Relaxed structures: Hg3SeTe2

In Hg3SeTe2, one Hg atom in 15 (next to 2 Se and 2 Te) was replaced by Zn or Au. All runs used one cell of 30 atoms, in which the atoms and the lattice relaxed.

Hg3SeTe2 (started in Imm2), relaxed in r2SCANh:
{"group": "Cm", "cell": {"a": 7.856, "b": 13.637, "c": 4.546, "beta": 125.35}, "sites": [["Hg", "2a", 0.0004, 0, 0.0002], ["Hg", "4b", 0.4762, 0.1587, 0.9763], ["Se", "2a", 0.2316, 0, 0.7315], ["Te", "4b", 0.2364, 0.334, 0.7364]]}

Zn substituting for Hg (next to 2 Se and 2 Te) in Hg3SeTe2 (Imm2), 1 in 15, relaxed in r2SCAN:
30
Lattice="-6.7985 -6.8151 3.1949 -6.7985 6.8151 3.1949 -9.065 0 -6.3906" pbc="T T T"
Se -11.286 0 -4.915
Hg -11.32 -2.191 -3.381
Hg -11.32 2.191 -3.381
Te -13.599 -2.278 -1.703
Te -9.037 -2.238 -1.713
Te -9.037 2.238 -1.713
Te -13.599 2.278 -1.703
Te -18.136 -2.125 -1.569
Te -18.136 2.125 -1.569
Hg -13.536 -4.675 -0.167
Hg -9.093 -4.658 -0.227
Hg -13.536 4.675 -0.167
Hg -9.093 4.658 -0.227
Hg -22.592 0 -0.024
Hg -13.642 0 -0.044
Hg -9.116 0 0.03
Hg -4.504 0 -0.002
Zn -18.13 0 0.066
Se -20.239 0 1.398
Se -16.007 0 1.378
Te -11.298 -4.522 1.543
Te -6.85 -4.533 1.514
Se -11.387 0 1.496
Se -6.805 0 1.465
Te -11.298 4.522 1.543
Te -6.85 4.533 1.514
Hg -11.323 -2.138 3.117
Hg -6.851 -2.137 3.07
Hg -11.323 2.138 3.117
Hg -6.851 2.137 3.07

Zn substituting for Hg (next to 2 Se and 2 Te) in Hg3SeTe2 (Imm2), 1 in 15, relaxed in PBEsol:
30
Lattice="-6.7335 -6.7509 3.1686 -6.7335 6.7509 3.1686 -8.9786 0 -6.3387" pbc="T T T"
Se -11.18 0 -4.872
Hg -11.212 -2.176 -3.352
Hg -11.212 2.176 -3.352
Te -13.469 -2.253 -1.689
Te -8.951 -2.219 -1.699
Te -8.951 2.219 -1.699
Te -13.469 2.253 -1.689
Te -17.964 -2.107 -1.562
Te -17.964 2.107 -1.562
Hg -13.411 -4.623 -0.173
Hg -9.005 -4.611 -0.219
Hg -13.411 4.623 -0.173
Hg -9.005 4.611 -0.219
Hg -22.38 0 -0.015
Hg -13.512 0 -0.03
Hg -9.019 0 0.025
Hg -4.464 0 0.007
Zn -17.956 0 0.062
Se -20.055 0 1.39
Se -15.846 0 1.373
Te -11.194 -4.483 1.528
Te -6.781 -4.493 1.501
Se -11.272 0 1.48
Se -6.74 0 1.458
Te -11.194 4.483 1.528
Te -6.781 4.493 1.501
Hg -6.783 -2.127 3.041
Hg -6.783 2.127 3.041
Hg -11.215 -2.125 3.08
Hg -11.215 2.125 3.08

Zn substituting for Hg (next to 2 Se and 2 Te) in Hg3SeTe2 (Imm2), 1 in 15, relaxed in r2SCANh:
30
Lattice="-6.7806 -6.7914 3.1842 -6.7806 6.7914 3.1842 -9.0415 0 -6.3699" pbc="T T T"
Se -11.259 0 -4.897
Hg -11.291 -2.186 -3.368
Hg -11.291 2.186 -3.368
Te -13.564 -2.268 -1.698
Te -9.015 -2.232 -1.708
Te -9.015 2.232 -1.708
Te -13.564 2.268 -1.698
Te -18.089 -2.122 -1.571
Te -18.089 2.122 -1.571
Hg -13.505 -4.656 -0.167
Hg -9.067 -4.642 -0.221
Hg -9.067 4.642 -0.221
Hg -13.505 4.656 -0.167
Hg -22.539 0 -0.022
Hg -13.602 0 -0.04
Hg -9.088 0 0.027
Hg -4.494 0 0
Zn -18.083 0 0.066
Se -20.194 0 1.396
Se -15.958 0 1.378
Te -11.271 -4.51 1.533
Te -6.828 -4.519 1.507
Se -11.353 0 1.489
Se -6.787 0 1.462
Te -11.271 4.51 1.533
Te -6.828 4.519 1.507
Hg -11.292 -2.135 3.101
Hg -6.831 -2.133 3.059
Hg -11.292 2.135 3.101
Hg -6.831 2.133 3.059

Au substituting for Hg (next to 2 Se and 2 Te) in Hg3SeTe2 (Imm2), 1 in 15, relaxed in r2SCAN:
30
Lattice="-6.8032 -6.7954 3.2193 -6.8032 6.7954 3.2193 -9.0613 0 -6.4181" pbc="T T T"
Hg -9 0 -6.366
Se -11.321 0 -4.938
Hg -11.339 -2.204 -3.416
Hg -11.339 2.204 -3.416
Te -9.081 -2.254 -1.689
Te -13.595 -2.243 -1.694
Te -13.595 2.243 -1.694
Te -9.081 2.254 -1.689
Te -18.127 -2.145 -1.61
Te -18.127 2.145 -1.61
Hg -9.054 -4.667 -0.172
Hg -13.631 -4.639 -0.17
Hg -13.631 4.639 -0.17
Hg -9.054 4.667 -0.172
Hg -9.074 0 0.035
Hg -4.543 0 0.002
Au -18.139 0 0.058
Hg -13.63 0 0.06
Te -6.793 -4.554 1.522
Te -11.334 -4.541 1.511
Se -20.319 0 1.481
Se -15.937 0 1.451
Se -11.342 0 1.519
Se -6.801 0 1.508
Te -11.334 4.541 1.511
Te -6.793 4.554 1.522
Hg -11.285 -2.185 3.089
Hg -6.848 -2.184 3.082
Hg -11.285 2.185 3.089
Hg -6.848 2.184 3.082

Au substituting for Hg (next to 2 Se and 2 Te) in Hg3SeTe2 (Imm2), 1 in 15, relaxed in PBEsol:
30
Lattice="-6.736 -6.7318 3.1922 -6.736 6.7318 3.1922 -8.9717 0 -6.3638" pbc="T T T"
Hg -8.92 0 -6.313
Se -11.21 0 -4.892
Hg -11.227 -2.187 -3.384
Hg -11.227 2.187 -3.384
Te -13.462 -2.223 -1.678
Te -8.99 -2.233 -1.676
Te -13.462 2.223 -1.678
Te -8.99 2.233 -1.676
Te -17.948 -2.123 -1.594
Te -17.948 2.123 -1.594
Hg -13.491 -4.596 -0.168
Hg -8.963 -4.619 -0.172
Hg -13.491 4.596 -0.168
Hg -8.963 4.619 -0.172
Hg -8.986 0 0.034
Hg -4.496 0 0.006
Au -17.959 0 0.066
Hg -13.495 0 0.058
Se -15.785 0 1.437
Te -11.221 -4.5 1.498
Te -6.724 -4.512 1.51
Se -20.115 0 1.463
Se -11.231 0 1.506
Se -6.735 0 1.496
Te -11.221 4.5 1.498
Te -6.724 4.512 1.51
Hg -11.175 -2.167 3.06
Hg -6.78 -2.165 3.053
Hg -11.175 2.167 3.06
Hg -6.78 2.165 3.053
